Relaxed structures: ZrSn2S3Se3

Biaxial strain was applied to ZrSn2S3Se3 in the (0001) plane. Positive strain is tensile. The atoms and the rest of the lattice relaxed, so that the only stress is the imposed one.

ZrSn2S3Se3 (P3m1), relaxed in rVV10 (our DFT code):
{"group": "P3m1", "cell": {"a": 3.815, "c": 18.007}, "sites": [["S", "1b", "1/3", "2/3", 0.4127], ["S", "1b", "1/3", "2/3", 0.7507], ["S", "1c", "2/3", "1/3", 0.2563], ["Se", "1b", "1/3", "2/3", 0.0911], ["Se", "1c", "2/3", "1/3", 0.5778], ["Se", "1c", "2/3", "1/3", 0.9087], ["Sn", "1a", 0, 0, 0.6685], ["Sn", "1a", 0, 0, 0.9999], ["Zr", "1a", 0, 0, 0.3344]]}

ZrSn2S3Se3 (P3m1), relaxed in LDA (VASP):
{"group": "P3m1", "cell": {"a": 3.705, "c": 17.509}, "sites": [["S", "1b", "1/3", "2/3", 0.4146], ["S", "1b", "1/3", "2/3", 0.7518], ["S", "1c", "2/3", "1/3", 0.2542], ["Se", "1b", "1/3", "2/3", 0.0921], ["Se", "1c", "2/3", "1/3", 0.5768], ["Se", "1c", "2/3", "1/3", 0.9079], ["Sn", "1a", 0, 0, 0.6684], ["Sn", "1a", 0, 0, 0], ["Zr", "1a", 0, 0, 0.3343]]}

ZrSn2S3Se3 (P3m1), relaxed in HSE06+D3(BJ) (our DFT code):
{"group": "P3m1", "cell": {"a": 3.7, "c": 17.521}, "sites": [["S", "1b", "1/3", "2/3", 0.4148], ["S", "1b", "1/3", "2/3", 0.7493], ["S", "1c", "2/3", "1/3", 0.254], ["Se", "1b", "1/3", "2/3", 0.0916], ["Se", "1c", "2/3", "1/3", 0.5773], ["Se", "1c", "2/3", "1/3", 0.9102], ["Sn", "1a", 0, 0, 0.0008], ["Sn", "1a", 0, 0, 0.6676], ["Zr", "1a", 0, 0, 0.3343]]}

ZrSn2S3Se3 (P3m1), -1% biaxial strain in the (0001) plane, relaxed in r2SCAN+D3(BJ) (our DFT code):
{"group": "P3m1", "cell": {"a": 3.707, "c": 18.315}, "sites": [["S", "1b", "1/3", "2/3", 0.4121], ["S", "1b", "1/3", "2/3", 0.7464], ["S", "1c", "2/3", "1/3", 0.2565], ["Se", "1b", "1/3", "2/3", 0.0894], ["Se", "1c", "2/3", "1/3", 0.5794], ["Se", "1c", "2/3", "1/3", 0.9136], ["Sn", "1a", 0, 0, 0.0015], ["Sn", "1a", 0, 0, 0.667], ["Zr", "1a", 0, 0, 0.3342]]}

ZrSn2S3Se3 (P3m1), -1% biaxial strain in the (0001) plane, relaxed in rVV10 (our DFT code):
{"group": "P3m1", "cell": {"a": 3.777, "c": 18.142}, "sites": [["S", "1b", "1/3", "2/3", 0.4131], ["S", "1b", "1/3", "2/3", 0.7503], ["S", "1c", "2/3", "1/3", 0.2558], ["Se", "1b", "1/3", "2/3", 0.0916], ["Se", "1c", "2/3", "1/3", 0.5774], ["Se", "1c", "2/3", "1/3", 0.9092], ["Sn", "1a", 0, 0, 0.0003], ["Sn", "1a", 0, 0, 0.6681], ["Zr", "1a", 0, 0, 0.3343]]}

ZrSn2S3Se3 (P3m1), -1% biaxial strain in the (0001) plane, relaxed in LDA (VASP):
{"group": "P3m1", "cell": {"a": 3.668, "c": 17.648}, "sites": [["S", "1b", "1/3", "2/3", 0.4149], ["S", "1b", "1/3", "2/3", 0.7511], ["S", "1c", "2/3", "1/3", 0.2537], ["Se", "1b", "1/3", "2/3", 0.0928], ["Se", "1c", "2/3", "1/3", 0.576], ["Se", "1c", "2/3", "1/3", 0.9087], ["Sn", "1a", 0, 0, 0.0007], ["Sn", "1a", 0, 0, 0.6677], ["Zr", "1a", 0, 0, 0.3343]]}

ZrSn2S3Se3 (P3m1), -1% biaxial strain in the (0001) plane, relaxed in r2SCAN+D3(BJ)-ATM (our DFT code):
{"group": "P3m1", "cell": {"a": 3.711, "c": 18.454}, "sites": [["S", "1b", "1/3", "2/3", 0.4115], ["S", "1b", "1/3", "2/3", 0.7456], ["S", "1c", "2/3", "1/3", 0.2571], ["Se", "1b", "1/3", "2/3", 0.0889], ["Se", "1c", "2/3", "1/3", 0.5799], ["Se", "1c", "2/3", "1/3", 0.9144], ["Sn", "1a", 0, 0, 0.0016], ["Sn", "1a", 0, 0, 0.6668], ["Zr", "1a", 0, 0, 0.3342]]}

ZrSn2S3Se3 (P3m1), -1% biaxial strain in the (0001) plane, relaxed in HSE06+D3(BJ) (our DFT code):
{"group": "P3m1", "cell": {"a": 3.663, "c": 17.632}, "sites": [["S", "1b", "1/3", "2/3", 0.4153], ["S", "1b", "1/3", "2/3", 0.7493], ["S", "1c", "2/3", "1/3", 0.2533], ["Se", "1b", "1/3", "2/3", 0.0921], ["Se", "1c", "2/3", "1/3", 0.5769], ["Se", "1c", "2/3", "1/3", 0.9104], ["Sn", "1a", 0, 0, 0.0012], ["Sn", "1a", 0, 0, 0.6674], ["Zr", "1a", 0, 0, 0.3342]]}

ZrSn2S3Se3 (P3m1), -0.5% biaxial strain in the (0001) plane, relaxed in r2SCAN+D3(BJ) (our DFT code):
{"group": "P3m1", "cell": {"a": 3.726, "c": 18.257}, "sites": [["S", "1b", "1/3", "2/3", 0.4119], ["S", "1b", "1/3", "2/3", 0.7465], ["S", "1c", "2/3", "1/3", 0.2567], ["Se", "1b", "1/3", "2/3", 0.0892], ["Se", "1c", "2/3", "1/3", 0.5797], ["Se", "1c", "2/3", "1/3", 0.9135], ["Sn", "1a", 0, 0, 0.0013], ["Sn", "1a", 0, 0, 0.6671], ["Zr", "1a", 0, 0, 0.3342]]}

ZrSn2S3Se3 (P3m1), -0.5% biaxial strain in the (0001) plane, relaxed in rVV10 (our DFT code):
{"group": "P3m1", "cell": {"a": 3.796, "c": 18.08}, "sites": [["S", "1b", "1/3", "2/3", 0.4129], ["S", "1b", "1/3", "2/3", 0.7504], ["S", "1c", "2/3", "1/3", 0.2561], ["Se", "1b", "1/3", "2/3", 0.0913], ["Se", "1c", "2/3", "1/3", 0.5776], ["Se", "1c", "2/3", "1/3", 0.909], ["Sn", "1a", 0, 0, 0.0001], ["Sn", "1a", 0, 0, 0.6683], ["Zr", "1a", 0, 0, 0.3344]]}

ZrSn2S3Se3 (P3m1), -0.5% biaxial strain in the (0001) plane, relaxed in LDA (VASP):
{"group": "P3m1", "cell": {"a": 3.686, "c": 17.58}, "sites": [["S", "1b", "1/3", "2/3", 0.4148], ["S", "1b", "1/3", "2/3", 0.7514], ["S", "1c", "2/3", "1/3", 0.254], ["Se", "1b", "1/3", "2/3", 0.0925], ["Se", "1c", "2/3", "1/3", 0.5764], ["Se", "1c", "2/3", "1/3", 0.9083], ["Sn", "1a", 0, 0, 0.0004], ["Sn", "1a", 0, 0, 0.668], ["Zr", "1a", 0, 0, 0.3343]]}

ZrSn2S3Se3 (P3m1), -0.5% biaxial strain in the (0001) plane, relaxed in r2SCAN+D3(BJ)-ATM (our DFT code):
{"group": "P3m1", "cell": {"a": 3.73, "c": 18.396}, "sites": [["S", "1b", "1/3", "2/3", 0.4113], ["S", "1b", "1/3", "2/3", 0.7457], ["S", "1c", "2/3", "1/3", 0.2574], ["Se", "1b", "1/3", "2/3", 0.0886], ["Se", "1c", "2/3", "1/3", 0.5802], ["Se", "1c", "2/3", "1/3", 0.9142], ["Sn", "1a", 0, 0, 0.0014], ["Sn", "1a", 0, 0, 0.667], ["Zr", "1a", 0, 0, 0.3342]]}

ZrSn2S3Se3 (P3m1), -0.5% biaxial strain in the (0001) plane, relaxed in HSE06+D3(BJ) (our DFT code):
{"group": "P3m1", "cell": {"a": 3.682, "c": 17.579}, "sites": [["S", "1b", "1/3", "2/3", 0.415], ["S", "1b", "1/3", "2/3", 0.7493], ["S", "1c", "2/3", "1/3", 0.2537], ["Se", "1b", "1/3", "2/3", 0.0919], ["Se", "1c", "2/3", "1/3", 0.577], ["Se", "1c", "2/3", "1/3", 0.9103], ["Sn", "1a", 0, 0, 0.001], ["Sn", "1a", 0, 0, 0.6674], ["Zr", "1a", 0, 0, 0.3343]]}

ZrSn2S3Se3 (P3m1), +0.5% biaxial strain in the (0001) plane, relaxed in r2SCAN+D3(BJ) (our DFT code):
{"group": "P3m1", "cell": {"a": 3.763, "c": 18.142}, "sites": [["S", "1b", "1/3", "2/3", 0.4114], ["S", "1b", "1/3", "2/3", 0.7466], ["S", "1c", "2/3", "1/3", 0.2573], ["Se", "1b", "1/3", "2/3", 0.0887], ["Se", "1c", "2/3", "1/3", 0.5801], ["Se", "1c", "2/3", "1/3", 0.9132], ["Sn", "1a", 0, 0, 0.0009], ["Sn", "1a", 0, 0, 0.6674], ["Zr", "1a", 0, 0, 0.3342]]}

ZrSn2S3Se3 (P3m1), +0.5% biaxial strain in the (0001) plane, relaxed in rVV10 (our DFT code):
{"group": "P3m1", "cell": {"a": 3.834, "c": 17.932}, "sites": [["S", "1b", "1/3", "2/3", 0.4125], ["S", "1b", "1/3", "2/3", 0.751], ["S", "1c", "2/3", "1/3", 0.2565], ["Se", "1b", "1/3", "2/3", 0.0909], ["Se", "1c", "2/3", "1/3", 0.5781], ["Se", "1c", "2/3", "1/3", 0.9083], ["Sn", "1a", 0, 0, 0.6688], ["Sn", "1a", 0, 0, 0.9996], ["Zr", "1a", 0, 0, 0.3344]]}

ZrSn2S3Se3 (P3m1), +0.5% biaxial strain in the (0001) plane, relaxed in LDA (VASP):
{"group": "P3m1", "cell": {"a": 3.723, "c": 17.435}, "sites": [["S", "1b", "1/3", "2/3", 0.4144], ["S", "1b", "1/3", "2/3", 0.7522], ["S", "1c", "2/3", "1/3", 0.2544], ["Se", "1b", "1/3", "2/3", 0.0917], ["Se", "1c", "2/3", "1/3", 0.5772], ["Se", "1c", "2/3", "1/3", 0.9074], ["Sn", "1a", 0, 0, 0.6688], ["Sn", "1a", 0, 0, 0.9995], ["Zr", "1a", 0, 0, 0.3343]]}

ZrSn2S3Se3 (P3m1), +0.5% biaxial strain in the (0001) plane, relaxed in r2SCAN+D3(BJ)-ATM (our DFT code):
{"group": "P3m1", "cell": {"a": 3.767, "c": 18.278}, "sites": [["S", "1b", "1/3", "2/3", 0.4108], ["S", "1b", "1/3", "2/3", 0.7459], ["S", "1c", "2/3", "1/3", 0.2579], ["Se", "1b", "1/3", "2/3", 0.0882], ["Se", "1c", "2/3", "1/3", 0.5806], ["Se", "1c", "2/3", "1/3", 0.914], ["Sn", "1a", 0, 0, 0.001], ["Sn", "1a", 0, 0, 0.6673], ["Zr", "1a", 0, 0, 0.3343]]}

ZrSn2S3Se3 (P3m1), +0.5% biaxial strain in the (0001) plane, relaxed in HSE06+D3(BJ) (our DFT code):
{"group": "P3m1", "cell": {"a": 3.719, "c": 17.464}, "sites": [["S", "1b", "1/3", "2/3", 0.4145], ["S", "1b", "1/3", "2/3", 0.7495], ["S", "1c", "2/3", "1/3", 0.2541], ["Se", "1b", "1/3", "2/3", 0.0914], ["Se", "1c", "2/3", "1/3", 0.5776], ["Se", "1c", "2/3", "1/3", 0.9101], ["Sn", "1a", 0, 0, 0.0007], ["Sn", "1a", 0, 0, 0.6678], ["Zr", "1a", 0, 0, 0.3342]]}

ZrSn2S3Se3 (P3m1), +1% biaxial strain in the (0001) plane, relaxed in r2SCAN+D3(BJ) (our DFT code):
{"group": "P3m1", "cell": {"a": 3.782, "c": 18.08}, "sites": [["S", "1b", "1/3", "2/3", 0.4112], ["S", "1b", "1/3", "2/3", 0.7467], ["S", "1c", "2/3", "1/3", 0.2575], ["Se", "1b", "1/3", "2/3", 0.0885], ["Se", "1c", "2/3", "1/3", 0.5803], ["Se", "1c", "2/3", "1/3", 0.9131], ["Sn", "1a", 0, 0, 0.0007], ["Sn", "1a", 0, 0, 0.6676], ["Zr", "1a", 0, 0, 0.3343]]}

ZrSn2S3Se3 (P3m1), +1% biaxial strain in the (0001) plane, relaxed in rVV10 (our DFT code):
{"group": "P3m1", "cell": {"a": 3.853, "c": 17.854}, "sites": [["S", "1b", "1/3", "2/3", 0.4123], ["S", "1b", "1/3", "2/3", 0.7514], ["S", "1c", "2/3", "1/3", 0.2567], ["Se", "1b", "1/3", "2/3", 0.0906], ["Se", "1c", "2/3", "1/3", 0.5783], ["Se", "1c", "2/3", "1/3", 0.908], ["Sn", "1a", 0, 0, 0.6691], ["Sn", "1a", 0, 0, 0.9992], ["Zr", "1a", 0, 0, 0.3344]]}

ZrSn2S3Se3 (P3m1), +1% biaxial strain in the (0001) plane, relaxed in LDA (VASP):
{"group": "P3m1", "cell": {"a": 3.742, "c": 17.358}, "sites": [["S", "1b", "1/3", "2/3", 0.4142], ["S", "1b", "1/3", "2/3", 0.7526], ["S", "1c", "2/3", "1/3", 0.2546], ["Se", "1b", "1/3", "2/3", 0.0912], ["Se", "1c", "2/3", "1/3", 0.5777], ["Se", "1c", "2/3", "1/3", 0.9069], ["Sn", "1a", 0, 0, 0.6692], ["Sn", "1a", 0, 0, 0.9991], ["Zr", "1a", 0, 0, 0.3343]]}

ZrSn2S3Se3 (P3m1), +1% biaxial strain in the (0001) plane, relaxed in r2SCAN+D3(BJ)-ATM (our DFT code):
{"group": "P3m1", "cell": {"a": 3.786, "c": 18.215}, "sites": [["S", "1b", "1/3", "2/3", 0.4106], ["S", "1b", "1/3", "2/3", 0.746], ["S", "1c", "2/3", "1/3", 0.2581], ["Se", "1b", "1/3", "2/3", 0.088], ["Se", "1c", "2/3", "1/3", 0.5809], ["Se", "1c", "2/3", "1/3", 0.9138], ["Sn", "1a", 0, 0, 0.0008], ["Sn", "1a", 0, 0, 0.6675], ["Zr", "1a", 0, 0, 0.3343]]}

ZrSn2S3Se3 (P3m1), +1% biaxial strain in the (0001) plane, relaxed in HSE06+D3(BJ) (our DFT code):
{"group": "P3m1", "cell": {"a": 3.737, "c": 17.405}, "sites": [["S", "1b", "1/3", "2/3", 0.4143], ["S", "1b", "1/3", "2/3", 0.7495], ["S", "1c", "2/3", "1/3", 0.2544], ["Se", "1b", "1/3", "2/3", 0.0911], ["Se", "1c", "2/3", "1/3", 0.5779], ["Se", "1c", "2/3", "1/3", 0.91], ["Sn", "1a", 0, 0, 0.0005], ["Sn", "1a", 0, 0, 0.668], ["Zr", "1a", 0, 0, 0.3343]]}

ZrSn2S3Se3 (P3m1), +1% biaxial strain in the (0001) plane, other dimensions held, relaxed in r2SCAN+D3(BJ) (our DFT code):
{"group": "P3m1", "cell": {"a": 3.782, "c": 18.2}, "sites": [["S", "1b", "1/3", "2/3", 0.4107], ["S", "1b", "1/3", "2/3", 0.7461], ["S", "1c", "2/3", "1/3", 0.258], ["Se", "1b", "1/3", "2/3", 0.0881], ["Se", "1c", "2/3", "1/3", 0.5807], ["Se", "1c", "2/3", "1/3", 0.9137], ["Sn", "1a", 0, 0, 0.0009], ["Sn", "1a", 0, 0, 0.6675], ["Zr", "1a", 0, 0, 0.3342]]}

ZrSn2S3Se3 (P3m1), +1% biaxial strain in the (0001) plane, other dimensions held, relaxed in rVV10 (our DFT code):
{"group": "P3m1", "cell": {"a": 3.853, "c": 18.007}, "sites": [["S", "1b", "1/3", "2/3", 0.4117], ["S", "1b", "1/3", "2/3", 0.7506], ["S", "1c", "2/3", "1/3", 0.2572], ["Se", "1b", "1/3", "2/3", 0.0901], ["Se", "1c", "2/3", "1/3", 0.5788], ["Se", "1c", "2/3", "1/3", 0.9087], ["Sn", "1a", 0, 0, 0.669], ["Sn", "1a", 0, 0, 0.9994], ["Zr", "1a", 0, 0, 0.3344]]}

ZrSn2S3Se3 (P3m1), +1% biaxial strain in the (0001) plane, other dimensions held, relaxed in LDA (VASP):
{"group": "P3m1", "cell": {"a": 3.742, "c": 17.509}, "sites": [["S", "1b", "1/3", "2/3", 0.4136], ["S", "1b", "1/3", "2/3", 0.7518], ["S", "1c", "2/3", "1/3", 0.2553], ["Se", "1b", "1/3", "2/3", 0.0907], ["Se", "1c", "2/3", "1/3", 0.5782], ["Se", "1c", "2/3", "1/3", 0.9079], ["Sn", "1a", 0, 0, 0.669], ["Sn", "1a", 0, 0, 0.9993], ["Zr", "1a", 0, 0, 0.3343]]}

ZrSn2S3Se3 (P3m1), +1% biaxial strain in the (0001) plane, other dimensions held, relaxed in r2SCAN+D3(BJ)-ATM (our DFT code):
{"group": "P3m1", "cell": {"a": 3.786, "c": 18.339}, "sites": [["S", "1b", "1/3", "2/3", 0.4101], ["S", "1b", "1/3", "2/3", 0.7453], ["S", "1c", "2/3", "1/3", 0.2586], ["Se", "1b", "1/3", "2/3", 0.0876], ["Se", "1c", "2/3", "1/3", 0.5812], ["Se", "1c", "2/3", "1/3", 0.9145], ["Sn", "1a", 0, 0, 0.001], ["Sn", "1a", 0, 0, 0.6674], ["Zr", "1a", 0, 0, 0.3343]]}

ZrSn2S3Se3 (P3m1), +1% biaxial strain in the (0001) plane, other dimensions held, relaxed in HSE06+D3(BJ) (our DFT code):
{"group": "P3m1", "cell": {"a": 3.737, "c": 17.522}, "sites": [["S", "1b", "1/3", "2/3", 0.4138], ["S", "1b", "1/3", "2/3", 0.7489], ["S", "1c", "2/3", "1/3", 0.2548], ["Se", "1b", "1/3", "2/3", 0.0908], ["Se", "1c", "2/3", "1/3", 0.5782], ["Se", "1c", "2/3", "1/3", 0.9107], ["Sn", "1a", 0, 0, 0.0007], ["Sn", "1a", 0, 0, 0.6679], ["Zr", "1a", 0, 0, 0.3342]]}
